Crystal record: Pb2SnBr6 (R-3m)

The starting structure is a calculated one, made by putting other elements into a structure from the Materials Project or the Crystallography Open Database and relaxing it with the learned potential PET-OMat.

Method
We optimised the atoms and lattice with plane-wave r2SCAN+rVV10 in our DFT code, keeping the symmetry. We then ran the hybrid HSE06 (our DFT code) on the result. For comparison we relaxed it with rVV10 (VASP).

Computing times, on virtual CPUs of a shared AMD EPYC server
Method | k-points | One run
r2SCAN+rVV10 (our DFT code) | 6×6×6 | 51 s on 1 CPU
r2SCAN+rVV10 (VASP) | 6×6×6 | not given
rVV10 (VASP) | 6×6×6 | not given
rSCAN (VASP) | 6×6×6 | not given
mTASK (VASP) | 6×6×6 | not given
HSE06 (our DFT code) | 3×3×3 | 45 s on 1 CPU
RS-DDH (our DFT code) | 3×3×3 | 47 s on 1 CPU
One run is the wall time to compute the 9-atom cell from scratch, at fixed geometry with those k-points, plus any analysis of its bands, orbitals and charges, which differs between methods. One run of RS-DDH (our DFT code) leaves out the run for its permittivity.

Spin-orbit coupling is left out of the properties listed below, though the crystal holds Pb. The formation energy's elemental references include the Br2 molecule.

Structure
data_Pb2SnBr6
_symmetry_space_group_name_H-M 'R-3m'
_symmetry_Int_Tables_number 166
_cell_length_a 4.374
_cell_length_b 4.374
_cell_length_c 56.469
_cell_angle_alpha 90
_cell_angle_beta 90
_cell_angle_gamma 120
loop_
_atom_site_label
_atom_site_fract_x
_atom_site_fract_y
_atom_site_fract_z
Br1 0 0 0.0807
Br2 0 0 0.1928
Br3 0 0 0.3046
Sn1 0 0 0
Pb1 0 0 0.4439

Properties
Band gap (eV): r2SCAN+rVV10 gives 2.28, HSE06 gives 2.78, rVV10 gives 1.91
Formation energy (eV/atom): r2SCAN+rVV10 gives −1.147, rVV10 gives −1.136
Volume per atom (Å³): r2SCAN+rVV10 gives 34.66, rVV10 gives 35.25
Bulk modulus (GPa): rVV10 gives 19

In r2SCAN+rVV10 the gap is indirect; the valence edge is mainly Br p and Sn s; the conduction edge is mainly Sn p and Pb p. Local-orbital LDA in the program CP2K disagrees on the volume per atom, giving 31.96 Å³. mTASK in the program VASP disagrees on the band gap, giving 3.54 eV.

Stability
At 0 K, r2SCAN+rVV10 finds no imaginary vibration at the zone centre, though LDA in our DFT code finds a vibration that is very soft or unstable.